Relaxed structures from a DFT study of Cl on O's site in Cu2O (Pn-3m)

They can include metastable forms and reference structures, such as a clean host or a free molecule. Learned potentials proposed many of the starting structures, and made any amorphous part.

A periodic cell (1 Cl, 36 Cu and 17 O atoms, charge +1), relaxed in r2SCAN:
54
Lattice="0 -4.2466 -8.4931 -8.4931 0 4.2466 -4.2466 8.4931 0" pbc="T T T"
O -3.11 1.07 -7.422
Cu -4.287 -2.092 -6.432
Cu -2.071 -0.017 -6.367
Cu -4.175 2.163 -6.398
Cu -6.422 4.287 -6.406
O -1.016 -1.144 -5.372
O -5.153 -0.831 -5.442
O -5.191 3.343 -5.407
O -9.535 3.204 -5.317
Cu -2.113 -2.115 -4.266
Cu -8.398 -0.01 -4.265
Cu -4.162 0.148 -4.263
Cu -10.492 2.022 -4.282
Cu -6.255 2.28 -4.349
Cu -8.376 4.228 -4.322
Cu -6.292 -1.659 -4.241
Cu -4.114 4.255 -4.226
Cu -2.062 2.042 -4.141
Cl -7.199 -3.447 -3.451
O -7.319 1.166 -3.351
O -7.428 5.33 -3.199
O -3.22 1.136 -3.052
Cu -8.644 -2.32 -2.273
Cu -4.304 -2.128 -2.17
Cu -2.17 -0.067 -2.159
Cu -6.389 0.032 -2.249
Cu -8.399 2.068 -2.179
Cu -6.387 4.275 -2.106
Cu -4.162 6.274 -2.135
Cu -4.308 2.182 -2.024
Cu -10.566 4.289 -1.621
O -5.469 -1.121 -1.164
O -5.331 7.311 -1.202
O -9.416 2.974 -0.968
O -5.369 3.237 -0.978
Cu -4.424 -0.072 -0.067
Cu -6.413 6.327 -0.111
Cu -8.5 -0.069 -0.026
Cu -6.419 2.108 0.029
Cu -8.432 4.148 0.029
Cu -4.217 4.264 0.038
Cu -10.623 6.285 0.002
Cu -0.683 0.116 0.097
Cu -2.213 2.054 0.079
O -3.366 0.966 1.027
O -7.476 5.354 1.016
O -7.469 1.001 1.056
O -11.525 5.192 1.17
Cu -6.333 -0.078 2.009
Cu -6.31 4.389 2.035
Cu -8.511 6.388 2.104
Cu -8.522 2.027 2.158
Cu -10.505 4.148 2.282
O -9.495 3.043 3.349

A periodic cell (1 Cl, 36 Cu and 17 O atoms, charge -1), relaxed in r2SCAN:
54
Lattice="0 -4.2466 -8.4931 -8.4931 0 4.2466 -4.2466 8.4931 0" pbc="T T T"
O -3.179 0.926 -7.391
O -3.03 -2.789 -7.019
Cu -1.984 -0.11 -6.398
Cu -6.502 -0.083 -6.271
Cu -4.283 2 -6.345
Cu -6.332 4.318 -6.195
Cu -4.37 -1.973 -6.042
O -0.854 -1.257 -5.482
O -5.387 3.021 -5.255
O -9.543 3.132 -5.271
O -5.605 -1.093 -5.004
Cu -6.909 -2.507 -4.48
Cu -4.222 4.186 -4.361
Cu -2 -2.124 -4.3
Cu -8.517 -0.085 -4.254
Cu -10.624 2.043 -4.213
Cu -6.438 1.974 -4.153
Cu -8.518 4.286 -4.235
Cu -4.381 -0.01 -4.085
O -3.112 1.096 -3.244
O -7.471 5.451 -3.222
O -7.459 0.89 -3.048
Cu -8.687 -2.568 -2.612
Cu -11.171 3.916 -2.595
Cu -4.257 6.311 -2.297
Cl -6.377 -2.381 -2.158
Cu -2.048 -0.041 -2.223
Cu -8.579 2.084 -2.163
Cu -4.21 2.178 -2.193
Cu -6.431 4.322 -2.188
Cu -3.941 -1.812 -1.964
Cu -6.103 0.25 -1.888
O -9.705 3.275 -1.31
O -5.328 7.279 -1.153
O -5.361 3.216 -1.148
O -4.882 -0.666 -0.741
Cu -10.641 2.179 -0.156
Cu -8.396 -0.128 -0.125
Cu -0.067 0.036 -0.11
Cu -8.587 4.223 -0.144
Cu -6.384 6.219 -0.067
Cu -6.423 2.155 -0.043
Cu -4.279 4.209 -0.027
Cu -2.095 2.262 0.058
Cu -10.312 6.657 0.242
Cu -3.987 0.402 0.366
O -11.62 5.388 0.823
O -7.452 1.012 0.998
O -7.476 5.193 1.026
Cu -10.645 4.309 1.949
Cu -8.548 2.074 2.057
Cu -8.487 6.305 2.135
Cu -6.398 -0.007 2.173
O -9.624 3.238 3.038

A periodic cell (1 Cl, 36 Cu and 17 O atoms, atomic moments summing to 1 μB), relaxed in r2SCAN:
54
Lattice="0 -4.2466 -8.4931 -8.4931 0 4.2466 -4.2466 8.4931 0" pbc="T T T"
Cu -0.3 -3.774 -7.96
O -3.11 1.182 -7.552
Cu -2.191 0.113 -6.354
Cu -4.198 2.182 -6.426
Cu -6.327 4.34 -6.284
Cu -4.331 -2.16 -6.209
O -9.148 2.852 -5.655
O -5.278 3.155 -5.28
O -1.233 -0.958 -5.197
O -5.478 -1.217 -5.07
Cu -10.325 1.888 -4.5
Cu -8.239 4.006 -4.452
Cu -2.188 2.171 -4.328
Cu -2.271 -2.109 -4.195
Cu -8.478 -0.054 -4.21
Cu -4.32 -0.075 -4.181
Cu -6.362 2.13 -4.178
Cu -4.252 4.306 -4.228
Cl -10.854 4.423 -4.224
Cu -6.735 -1.846 -3.638
O -3.161 1.028 -3.219
O -7.553 5.225 -3.192
O -7.502 1.112 -3.12
Cu -4.215 2.109 -2.15
Cu -8.687 2.225 -2.215
Cu -6.401 4.198 -2.161
Cu -8.617 6.325 -2.135
Cu -8.525 -2.047 -1.996
Cu -6.462 0.02 -2.038
Cu -2.086 0.078 -2.036
Cu -4.26 6.537 -1.987
Cu -11.078 4.739 -1.888
O -9.835 3.331 -1.257
O -5.27 3.186 -1.089
O -5.307 -1.029 -1.012
O -5.215 7.681 -0.87
Cu -8.52 4.127 -0.229
Cu -4.194 4.307 -0.066
Cu -6.197 6.338 -0.082
Cu -4.163 0.051 -0.016
Cu -6.271 2.061 -0.005
Cu -10.735 6.387 -0.018
Cu -8.553 0.022 0.091
Cu -2.078 2.19 0.061
O -7.14 4.947 0.719
O -7.298 0.964 1.074
O -3.188 1.157 1.14
O -11.771 5.386 1.174
Cu -6.04 -0.229 1.831
Cu -8.153 6.018 1.797
Cu -8.442 2.075 2.032
Cu -6.298 4.006 2.087
Cu -10.647 4.258 2.14
O -9.507 3.148 3.109

A periodic cell (1 Cl, 36 Cu and 17 O atoms, charge -1), relaxed in r2SCAN:
54
Lattice="0 -4.2466 -8.4931 -8.4931 0 4.2466 -4.2466 8.4931 0" pbc="T T T"
Cu -0.257 -3.733 -7.934
O -3.115 1.183 -7.561
Cu -2.201 0.115 -6.356
Cu -4.215 2.147 -6.415
Cu -6.298 4.341 -6.255
Cu -4.379 -2.166 -6.189
O -9.115 2.811 -5.694
O -1.261 -0.936 -5.17
O -5.275 3.117 -5.247
O -5.534 -1.216 -5.06
Cu -10.306 1.859 -4.522
Cu -8.226 3.992 -4.479
Cu -2.242 2.164 -4.319
Cu -2.297 -2.106 -4.193
Cu -8.503 -0.062 -4.206
Cu -4.366 -0.091 -4.16
Cl -10.795 4.35 -4.245
Cu -4.266 4.284 -4.191
Cu -6.38 2.121 -4.144
Cu -6.766 -1.87 -3.625
O -3.184 1 -3.205
O -7.577 5.221 -3.192
O -7.544 1.12 -3.097
Cu -8.727 2.233 -2.191
Cu -6.417 4.197 -2.17
Cu -4.371 -2.152 -2.127
Cu -4.225 2.106 -2.147
Cu -8.533 -2.011 -1.981
Cu -6.452 0.047 -2.03
Cu -2.078 0.098 -2.009
Cu -4.235 6.567 -1.972
Cu -11.101 4.773 -1.871
O -9.888 3.338 -1.24
O -5.279 3.195 -1.096
O -5.266 -0.98 -0.998
O -5.186 7.715 -0.848
Cu -8.551 4.144 -0.243
Cu -4.205 4.309 -0.065
Cu -6.181 6.362 -0.088
Cu -4.122 0.082 0.022
Cu -6.259 2.063 0.002
Cu -10.712 6.437 -0.004
Cu -8.561 0.044 0.094
Cu -2.082 2.211 0.065
O -7.115 4.929 0.66
O -7.297 0.972 1.078
O -3.174 1.192 1.19
O -11.778 5.416 1.168
Cu -8.119 5.997 1.748
Cu -6.019 -0.23 1.82
Cu -8.46 2.079 2.018
Cu -6.304 3.999 2.061
Cu -10.663 4.266 2.116
O -9.527 3.156 3.08

A periodic cell (1 Cl, 36 Cu and 17 O atoms, atomic moments summing to 1 μB), relaxed in r2SCAN:
54
Lattice="0 -4.2466 -8.4931 -8.4931 0 4.2466 -4.2466 8.4931 0" pbc="T T T"
Cu -0.28 -3.821 -7.967
O -3.156 1.205 -7.52
Cu -4.242 2.224 -6.409
Cu -2.212 0.132 -6.343
Cu -6.365 4.371 -6.305
Cu -4.373 -2.116 -6.205
O -9.181 2.795 -5.641
O -5.343 3.183 -5.271
O -1.234 -0.934 -5.195
O -5.493 -1.183 -5.035
Cu -10.385 1.857 -4.504
Cu -8.259 3.958 -4.444
Cu -2.195 2.201 -4.318
Cu -2.264 -2.104 -4.205
Cu -8.501 -0.055 -4.199
Cu -4.326 -0.043 -4.168
Cu -6.382 2.111 -4.17
Cu -4.286 4.333 -4.247
Cl -10.791 4.455 -4.207
Cu -6.786 -1.847 -3.648
O -3.153 1.054 -3.215
O -7.53 5.197 -3.228
O -7.509 1.084 -3.095
Cu -8.679 2.22 -2.194
Cu -6.392 4.188 -2.18
Cu -8.547 6.314 -2.151
Cu -4.208 2.127 -2.147
Cu -8.585 -2.081 -2.003
Cu -6.46 -0.013 -2.026
Cu -2.051 0.107 -2.045
Cu -4.2 6.528 -2.005
Cu -11.118 4.709 -1.886
O -9.82 3.345 -1.239
O -5.266 3.194 -1.089
O -5.263 -1.05 -1.045
O -5.178 7.678 -0.907
Cu -8.506 4.15 -0.208
Cu -4.208 4.32 -0.052
Cu -6.187 6.367 -0.091
Cu -4.175 0.055 -0.013
Cu -6.26 2.062 -0.008
Cu -10.68 6.374 -0.036
Cu -8.528 0.029 0.08
Cu -2.076 2.191 0.073
O -7.111 4.968 0.72
O -7.272 0.962 1.079
O -3.236 1.197 1.137
O -11.737 5.372 1.137
Cu -6.061 -0.287 1.835
Cu -8.15 6.017 1.787
Cu -8.422 2.055 2.059
Cu -6.286 4.044 2.113
Cu -10.625 4.232 2.107
O -9.503 3.135 3.112

A periodic cell (1 Cl, 36 Cu and 17 O atoms, charge +1), relaxed in HSE06:
54
Lattice="0 -4.2466 -8.4931 -8.4931 0 4.2466 -4.2466 8.4931 0" pbc="T T T"
O -3.216 1.099 -7.453
Cu -4.159 -2.108 -6.504
Cu -4.252 2.171 -6.397
Cu -6.351 4.234 -6.427
Cu -2.182 0.089 -6.342
O -5.128 -0.925 -5.508
O -9.596 3.215 -5.264
O -5.26 3.267 -5.337
O -1.187 -0.91 -5.182
Cu -6.154 -2.022 -4.474
Cu -8.457 -0.018 -4.261
Cu -4.207 0.089 -4.298
Cu -6.305 2.163 -4.308
Cu -2.184 -2.093 -4.212
Cu -10.633 2.132 -4.237
Cu -8.488 4.235 -4.244
Cu -4.179 4.252 -4.244
O -7.349 1.055 -3.29
Cl -7.405 -3.195 -3.194
O -7.436 5.272 -3.19
O -3.235 1.104 -3.133
Cu -2.214 -0.069 -2.18
Cu -6.352 -0.02 -2.206
Cu -8.509 6.328 -2.155
Cu -4.227 6.261 -2.197
Cu -8.362 2.021 -2.119
Cu -4.284 2.153 -2.089
Cu -6.376 4.228 -2.127
Cu -8.568 -1.918 -1.963
Cu -10.408 4.043 -1.991
O -5.439 7.235 -1.243
O -5.36 -1.114 -1.137
O -5.327 3.205 -1.04
O -9.363 2.984 -0.933
Cu -4.304 -0.061 -0.066
Cu -0.321 -0.117 -0.088
Cu -6.467 6.299 -0.06
Cu -2.11 2.029 -0.017
Cu -6.35 2.13 0.021
Cu -4.245 4.266 -0.019
Cu -10.589 6.317 -0.031
Cu -8.504 0.051 0.081
Cu -10.564 2.069 0.093
Cu -8.443 4.192 0.081
O -3.196 0.959 0.982
O -7.39 1.082 1.098
O -11.568 5.243 1.066
O -7.501 5.364 1.115
Cu -6.353 0.02 2.14
Cu -6.33 4.339 2.064
Cu -8.465 2.106 2.162
Cu -10.555 4.182 2.162
Cu -8.551 6.408 2.169
O -9.525 3.123 3.25

A periodic cell (1 Cl, 36 Cu and 17 O atoms, net moment 1 μB), relaxed in HSE06:
54
Lattice="0 -4.2466 -8.4931 -8.4931 0 4.2466 -4.2466 8.4931 0" pbc="T T T"
Cu -0.312 -3.819 -8.016
O -3.127 1.161 -7.545
Cu -2.198 0.094 -6.362
Cu -4.211 2.179 -6.428
Cu -6.331 4.332 -6.31
Cu -4.319 -2.147 -6.224
O -9.176 2.869 -5.63
O -5.288 3.173 -5.293
O -1.235 -0.948 -5.189
O -5.438 -1.176 -5.099
Cu -10.36 1.908 -4.486
Cu -8.273 4.025 -4.432
Cu -2.193 2.163 -4.312
Cu -2.251 -2.105 -4.183
Cu -8.479 -0.051 -4.209
Cu -4.306 -0.046 -4.19
Cu -6.36 2.112 -4.203
Cu -4.269 4.315 -4.238
Cl -10.86 4.432 -4.179
Cu -6.705 -1.844 -3.695
O -3.169 1.039 -3.21
O -7.533 5.226 -3.192
O -7.49 1.093 -3.126
Cu -4.218 2.113 -2.152
Cu -8.655 2.199 -2.183
Cu -6.391 4.208 -2.155
Cu -2.097 0.064 -2.062
Cu -8.586 6.327 -2.13
Cu -8.531 -2.039 -1.992
Cu -6.449 0.008 -2.048
Cu -4.247 6.52 -2.017
Cu -11.04 4.694 -1.882
O -9.794 3.298 -1.212
O -5.271 3.182 -1.093
O -5.305 -1.037 -1.026
O -5.244 7.638 -0.918
Cu -8.513 4.131 -0.19
Cu -4.201 4.286 -0.055
Cu -6.232 6.337 -0.088
Cu -4.175 0.043 -0.005
Cu -6.295 2.078 -0.014
Cu -10.706 6.389 -0.014
Cu -8.543 0.037 0.068
Cu -2.091 2.192 0.059
O -7.163 4.978 0.755
O -7.311 0.981 1.069
O -3.184 1.151 1.132
O -11.751 5.373 1.142
Cu -8.177 6.047 1.819
Cu -6.079 -0.213 1.868
Cu -8.427 2.072 2.084
Cu -6.284 4.05 2.094
Cu -10.631 4.241 2.115
O -9.511 3.153 3.134

A periodic cell (1 Cl, 36 Cu and 17 O atoms, charge -1), relaxed in HSE06:
54
Lattice="0 -4.2466 -8.4931 -8.4931 0 4.2466 -4.2466 8.4931 0" pbc="T T T"
O -3.18 0.945 -7.406
O -3.02 -2.815 -7.043
Cu -2.017 -0.1 -6.39
Cu -4.292 2.002 -6.363
Cu -6.328 4.296 -6.21
Cu -4.358 -1.979 -6.087
O -0.883 -1.23 -5.464
O -5.357 3.037 -5.252
O -9.536 3.14 -5.273
O -5.589 -1.09 -5.063
Cu -6.885 -2.495 -4.457
Cu -2.022 -2.123 -4.306
Cu -4.214 4.21 -4.35
Cu -8.501 -0.073 -4.248
Cu -10.63 2.045 -4.241
Cu -6.426 2.003 -4.155
Cu -8.515 4.28 -4.221
Cu -4.37 -0.014 -4.136
O -3.142 1.09 -3.243
O -7.446 5.426 -3.219
O -7.447 0.918 -3.068
Cu -8.664 -2.54 -2.571
Cu -11.139 3.932 -2.582
Cu -4.25 6.317 -2.27
Cl -6.35 -2.389 -2.158
Cu -2.079 -0.027 -2.211
Cu -8.561 2.079 -2.158
Cu -4.214 2.169 -2.173
Cu -6.413 4.301 -2.184
Cu -3.96 -1.84 -1.974
Cu -6.138 0.211 -1.897
O -9.697 3.233 -1.287
O -5.366 7.271 -1.173
O -5.356 3.205 -1.131
O -4.89 -0.666 -0.751
Cu -8.414 -0.109 -0.11
Cu -0.116 0.025 -0.109
Cu -10.638 2.15 -0.138
Cu -8.596 4.216 -0.142
Cu -6.414 2.143 -0.03
Cu -4.276 4.208 -0.023
Cu -6.395 6.237 -0.047
Cu -2.086 2.266 0.051
Cu -10.334 6.655 0.223
Cu -3.981 0.386 0.349
O -11.619 5.385 0.861
O -7.454 1.015 1.013
O -7.494 5.2 1.019
Cu -10.64 4.314 1.978
Cu -8.558 2.083 2.055
Cu -8.475 6.317 2.135
Cu -6.396 -0.015 2.167
Cu -6.493 4.176 2.192
O -9.606 3.25 3.055

A periodic cell (1 Cl, 36 Cu and 17 O atoms, charge -1), relaxed in HSE06:
54
Lattice="0 -4.2466 -8.4931 -8.4931 0 4.2466 -4.2466 8.4931 0" pbc="T T T"
Cu -0.256 -3.74 -7.98
O -3.126 1.158 -7.551
Cu -2.207 0.098 -6.357
Cu -4.212 2.155 -6.416
Cu -6.317 4.324 -6.269
Cu -4.357 -2.154 -6.198
O -9.119 2.818 -5.686
O -5.282 3.126 -5.258
O -1.267 -0.925 -5.152
O -5.497 -1.194 -5.072
Cu -10.334 1.885 -4.511
Cu -8.264 4.008 -4.456
Cu -2.226 2.168 -4.308
Cu -2.274 -2.108 -4.169
Cu -4.349 -0.068 -4.167
Cu -8.507 -0.045 -4.216
Cu -6.387 2.104 -4.175
Cl -10.799 4.332 -4.24
Cu -4.287 4.295 -4.195
Cu -6.765 -1.892 -3.673
O -3.182 1.017 -3.208
O -7.56 5.223 -3.184
O -7.535 1.112 -3.104
Cu -4.228 2.105 -2.155
Cu -8.701 2.221 -2.175
Cu -6.403 4.21 -2.16
Cu -8.591 6.347 -2.117
Cu -8.546 -2.002 -1.971
Cu -6.442 0.047 -2.03
Cu -2.091 0.086 -2.035
Cu -4.24 6.565 -1.983
Cu -11.079 4.739 -1.899
O -9.849 3.324 -1.21
O -5.276 3.186 -1.099
O -5.271 -0.992 -1.002
O -5.22 7.696 -0.876
Cu -8.531 4.14 -0.215
Cu -4.204 4.287 -0.059
Cu -6.2 6.36 -0.088
Cu -4.137 0.071 0.025
Cu -6.287 2.076 -0.012
Cu -10.695 6.42 0.003
Cu -8.546 0.047 0.081
Cu -2.108 2.221 0.055
O -7.12 4.946 0.691
O -7.307 0.986 1.074
O -3.178 1.181 1.178
O -11.78 5.41 1.159
Cu -6.047 -0.225 1.846
Cu -8.129 6.009 1.761
Cu -8.436 2.076 2.072
Cu -6.293 4.028 2.081
Cu -10.656 4.265 2.098
O -9.535 3.166 3.091

A periodic cell (1 Cl, 36 Cu and 17 O atoms, charge +1), relaxed in DD-RSH-CAM:
54
Lattice="0 -4.2466 -8.4931 -8.4931 0 4.2466 -4.2466 8.4931 0" pbc="T T T"
O -3.216 1.11 -7.46
Cu -4.129 -2.108 -6.508
Cu -4.259 2.167 -6.4
Cu -6.347 4.225 -6.419
Cu -2.186 0.105 -6.334
O -5.107 -0.936 -5.511
O -9.593 3.205 -5.273
O -5.278 3.239 -5.332
O -1.208 -0.888 -5.156
Cu -6.157 -2.003 -4.456
Cu -8.455 -0.027 -4.27
Cu -4.198 0.093 -4.306
Cu -6.317 2.134 -4.295
Cu -4.192 4.236 -4.261
Cu -2.203 -2.088 -4.206
Cu -10.64 2.138 -4.247
Cu -8.499 4.224 -4.245
O -7.351 1.018 -3.272
Cl -7.427 -3.19 -3.186
O -7.456 5.263 -3.193
O -3.243 1.119 -3.135
Cu -2.228 -0.069 -2.191
Cu -6.336 -0.035 -2.189
Cu -4.249 6.254 -2.227
Cu -8.357 2.002 -2.11
Cu -4.29 2.164 -2.089
Cu -6.39 4.225 -2.13
Cu -8.512 6.321 -2.147
Cu -10.417 4.057 -1.952
Cu -8.571 -1.892 -1.938
O -5.456 7.223 -1.266
O -5.335 -1.11 -1.117
O -5.331 3.213 -1.04
O -9.349 2.978 -0.932
Cu -4.269 -0.052 -0.058
Cu -0.35 -0.126 -0.103
Cu -6.468 6.289 -0.069
Cu -6.341 2.133 0.031
Cu -2.096 2.055 -0.035
Cu -4.247 4.277 -0.023
Cu -10.583 6.322 -0.035
Cu -8.514 0.066 0.102
Cu -10.557 2.07 0.094
Cu -8.428 4.181 0.087
O -3.151 0.973 0.976
O -11.586 5.247 1.031
O -7.378 1.083 1.11
O -7.486 5.355 1.121
Cu -6.351 0.015 2.144
Cu -10.565 4.197 2.133
Cu -6.308 4.33 2.063
Cu -8.455 2.117 2.158
Cu -8.542 6.398 2.168
O -9.526 3.144 3.22

A periodic cell (1 Cl, 36 Cu and 17 O atoms, net moment 1 μB), relaxed in DD-RSH-CAM:
54
Lattice="0 -4.2466 -8.4931 -8.4931 0 4.2466 -4.2466 8.4931 0" pbc="T T T"
Cu -0.373 -3.871 -8.085
O -3.151 1.139 -7.526
Cu -2.204 0.088 -6.357
Cu -4.224 2.179 -6.426
Cu -4.295 -2.132 -6.255
Cu -6.344 4.324 -6.321
O -9.201 2.879 -5.608
O -5.295 3.2 -5.302
O -1.243 -0.916 -5.169
O -5.386 -1.147 -5.143
Cu -10.388 1.913 -4.462
Cu -8.288 4.044 -4.421
Cu -2.183 2.164 -4.296
Cu -2.225 -2.096 -4.175
Cu -8.49 -0.039 -4.198
Cu -4.293 -0.015 -4.199
Cu -6.359 2.12 -4.223
Cu -4.272 4.315 -4.232
Cl -10.882 4.451 -4.143
Cu -6.675 -1.798 -3.75
O -3.186 1.071 -3.195
O -7.501 5.234 -3.194
O -7.466 1.078 -3.139
Cu -8.61 2.166 -2.162
Cu -6.372 4.214 -2.157
Cu -6.436 0.01 -2.051
Cu -2.114 0.048 -2.094
Cu -4.232 2.131 -2.14
Cu -8.551 6.328 -2.132
Cu -4.236 6.477 -2.065
Cu -8.532 -2.045 -1.996
Cu -11.013 4.654 -1.844
O -9.742 3.253 -1.193
O -5.286 3.181 -1.078
O -5.308 -1.049 -1.042
O -5.26 7.577 -0.997
Cu -8.5 4.127 -0.168
Cu -6.25 6.321 -0.114
Cu -4.2 0.027 -0.001
Cu -6.327 2.086 -0.013
Cu -4.205 4.262 -0.038
Cu -10.667 6.382 -0.013
Cu -8.534 0.053 0.057
Cu -2.119 2.19 0.06
O -7.193 5.016 0.791
O -7.339 1.002 1.076
O -3.19 1.125 1.122
O -11.706 5.354 1.113
Cu -6.118 -0.204 1.886
Cu -8.203 6.072 1.853
Cu -8.428 2.074 2.13
Cu -6.269 4.085 2.089
Cu -10.609 4.232 2.121
O -9.516 3.153 3.173

A periodic cell (1 Cl, 36 Cu and 17 O atoms, charge -1), relaxed in DD-RSH-CAM:
54
Lattice="0 -4.2466 -8.4931 -8.4931 0 4.2466 -4.2466 8.4931 0" pbc="T T T"
O -3.19 0.961 -7.424
O -3.01 -2.849 -7.071
Cu -2.061 -0.087 -6.382
Cu -4.294 2.001 -6.365
Cu -6.317 4.278 -6.218
Cu -4.333 -1.981 -6.13
O -0.928 -1.193 -5.438
O -9.538 3.151 -5.283
O -5.317 3.057 -5.243
O -5.564 -1.078 -5.128
Cu -6.87 -2.478 -4.482
Cu -2.046 -2.126 -4.305
Cu -10.632 2.044 -4.266
Cu -4.197 4.223 -4.311
Cu -8.483 -0.046 -4.248
Cu -4.365 -0.018 -4.176
Cu -6.402 2.034 -4.163
Cu -8.508 4.268 -4.222
O -3.17 1.077 -3.244
O -7.428 5.39 -3.218
O -7.432 0.953 -3.088
Cu -11.102 3.886 -2.564
Cu -8.684 -2.505 -2.528
Cl -6.349 -2.412 -2.185
Cu -2.112 -0.027 -2.207
Cu -8.547 2.078 -2.152
Cu -4.219 2.153 -2.16
Cu -6.394 4.276 -2.182
Cu -4.259 6.32 -2.239
Cu -3.962 -1.862 -1.981
Cu -6.164 0.196 -1.907
O -9.679 3.193 -1.247
O -5.393 7.282 -1.177
O -5.349 3.188 -1.115
O -4.908 -0.669 -0.765
Cu -8.437 -0.09 -0.098
Cu -0.127 0.022 -0.078
Cu -10.633 2.118 -0.113
Cu -8.597 4.211 -0.129
Cu -6.41 2.131 -0.018
Cu -2.083 2.263 0.043
Cu -4.277 4.205 -0.023
Cu -6.413 6.26 -0.045
Cu -10.351 6.65 0.212
Cu -3.981 0.365 0.327
O -11.614 5.388 0.915
O -7.465 1.016 1.021
O -7.506 5.218 1.013
Cu -8.561 2.1 2.044
Cu -10.622 4.319 2.013
Cu -8.473 6.339 2.129
Cu -6.398 -0.016 2.155
Cu -6.485 4.194 2.156
O -9.58 3.257 3.075

A periodic cell (1 Cl, 36 Cu and 17 O atoms, charge -1), relaxed in DD-RSH-CAM:
54
Lattice="0 -4.2466 -8.4931 -8.4931 0 4.2466 -4.2466 8.4931 0" pbc="T T T"
Cu -0.286 -3.763 -8.008
O -3.137 1.139 -7.544
Cu -4.213 2.153 -6.417
Cu -2.218 0.093 -6.346
Cu -6.337 4.309 -6.274
Cu -4.342 -2.148 -6.207
O -9.118 2.817 -5.683
O -5.281 3.134 -5.263
O -5.465 -1.169 -5.091
O -1.275 -0.912 -5.14
Cu -10.347 1.891 -4.504
Cu -8.276 4.014 -4.444
Cu -2.223 2.164 -4.295
Cu -2.268 -2.097 -4.156
Cu -4.336 -0.051 -4.171
Cu -8.502 -0.028 -4.229
Cu -6.386 2.101 -4.189
Cl -10.807 4.339 -4.239
Cu -4.29 4.29 -4.185
Cu -6.742 -1.875 -3.697
O -3.191 1.031 -3.198
O -7.541 5.227 -3.178
O -7.529 1.112 -3.11
Cu -8.69 2.21 -2.167
Cu -6.396 4.214 -2.151
Cu -4.231 2.108 -2.149
Cu -8.574 6.347 -2.113
Cu -8.555 -1.999 -1.968
Cu -6.434 0.06 -2.029
Cu -2.105 0.08 -2.048
Cu -4.239 6.554 -1.994
Cu -11.062 4.71 -1.894
O -9.825 3.302 -1.186
O -5.275 3.182 -1.099
O -5.276 -0.998 -1.008
O -5.245 7.671 -0.905
Cu -8.518 4.132 -0.204
Cu -4.211 4.277 -0.055
Cu -6.213 6.348 -0.098
Cu -4.147 0.061 0.026
Cu -6.3 2.086 -0.018
Cu -2.122 2.223 0.048
Cu -10.681 6.415 0.014
Cu -8.553 0.058 0.079
O -7.129 4.954 0.705
O -7.316 0.996 1.061
O -3.18 1.171 1.169
O -11.771 5.403 1.157
Cu -6.054 -0.217 1.85
Cu -8.134 6.014 1.768
Cu -8.428 2.078 2.085
Cu -6.285 4.044 2.081
Cu -10.644 4.264 2.097
O -9.532 3.169 3.102

A periodic cell (36 Cu and 18 O atoms), relaxed in HSE06:
54
Lattice="0 -4.2466 -8.4931 -8.4931 0 4.2466 -4.2466 8.4931 0" pbc="T T T"
O -3.193 1.055 -7.423
Cu -4.269 -2.13 -6.375
Cu -2.124 -0.009 -6.375
Cu -4.244 2.132 -6.368
Cu -6.38 4.25 -6.377
O -5.317 -1.056 -5.314
O -1.053 -1.072 -5.328
O -9.569 3.191 -5.301
O -5.293 3.215 -5.316
Cu -6.37 -2.125 -4.257
Cu -2.114 -2.122 -4.256
Cu -4.251 0.003 -4.251
Cu -6.36 2.15 -4.263
Cu -8.491 0.001 -4.249
Cu -10.627 2.122 -4.239
Cu -2.126 2.123 -4.248
Cu -8.496 4.255 -4.247
Cu -4.23 4.26 -4.235
O -7.422 -3.197 -3.198
O -7.43 1.089 -3.209
O -3.187 1.062 -3.187
O -7.425 5.319 -3.189
Cu -8.482 -2.134 -2.14
Cu -4.257 -2.121 -2.138
Cu -6.386 0.01 -2.148
Cu -2.131 -0.001 -2.125
Cu -8.495 2.135 -2.136
Cu -4.251 2.123 -2.126
Cu -10.612 4.24 -2.129
Cu -6.37 4.255 -2.124
Cu -4.243 6.369 -2.109
O -5.34 -1.07 -1.089
O -9.557 3.183 -1.062
O -5.315 3.183 -1.066
O -5.319 7.43 -1.062
Cu -8.496 -0.003 -0.014
Cu -4.277 -0.016 -0.017
Cu -6.382 2.125 -0.006
Cu -2.144 2.103 0.008
Cu -4.257 4.243 0.006
Cu -8.5 4.251 0.002
Cu -10.623 6.364 0.001
Cu -6.382 6.373 0.003
Cu -4.249 8.486 -0.006
O -3.221 1.042 1.057
O -7.443 1.062 1.054
O -11.661 5.307 1.091
O -7.445 5.317 1.067
Cu -6.383 0.001 2.121
Cu -8.501 2.113 2.128
Cu -10.606 4.234 2.147
Cu -6.382 4.253 2.122
Cu -8.507 6.377 2.129
O -9.556 3.16 3.208

A periodic cell (1 Cl, 36 Cu and 17 O atoms, charge +1), relaxed in HSE06:
54
Lattice="0 -4.2466 -8.4931 -8.4931 0 4.2466 -4.2466 8.4931 0" pbc="T T T"
O -3.173 1.094 -7.434
Cu -4.155 -2.091 -6.469
Cu -4.215 2.167 -6.385
Cu -6.35 4.242 -6.388
Cu -2.159 0.071 -6.309
O -5.124 -0.903 -5.482
O -9.603 3.226 -5.282
O -5.254 3.242 -5.331
O -1.197 -0.916 -5.108
Cu -6.171 -1.933 -4.397
Cu -4.194 0.107 -4.274
Cu -6.306 2.156 -4.286
Cu -2.213 -2.105 -4.162
Cu -8.464 0.007 -4.239
Cu -10.623 2.145 -4.235
Cu -8.514 4.236 -4.232
Cu -4.201 4.253 -4.236
O -7.35 1.061 -3.255
Cl -7.412 -3.16 -3.173
O -7.488 5.269 -3.15
O -3.215 1.116 -3.114
Cu -6.348 0.005 -2.157
Cu -4.248 6.275 -2.185
Cu -2.203 -0.042 -2.143
Cu -8.365 2.038 -2.1
Cu -4.266 2.176 -2.08
Cu -6.39 4.239 -2.113
Cu -8.527 6.353 -2.11
Cu -10.479 3.976 -2.026
Cu -8.608 -1.947 -1.9
O -5.428 7.263 -1.208
O -5.35 -1.074 -1.081
O -5.309 3.237 -1.039
O -9.376 3.009 -0.933
Cu -0.187 -0.104 -0.167
Cu -4.278 -0.025 -0.023
Cu -2.114 2.088 0.011
Cu -6.331 2.164 0.025
Cu -4.218 4.28 -0.009
Cu -6.457 6.324 -0.031
Cu -10.606 6.363 0.007
Cu -8.495 0.072 0.112
Cu -10.558 2.086 0.106
Cu -8.454 4.218 0.079
O -3.168 0.995 1.02
O -7.384 1.133 1.107
O -11.599 5.263 1.065
O -7.491 5.368 1.121
Cu -6.36 0.049 2.139
Cu -6.323 4.35 2.074
Cu -8.461 2.151 2.177
Cu -10.57 4.216 2.161
Cu -8.542 6.419 2.166
O -9.534 3.167 3.254
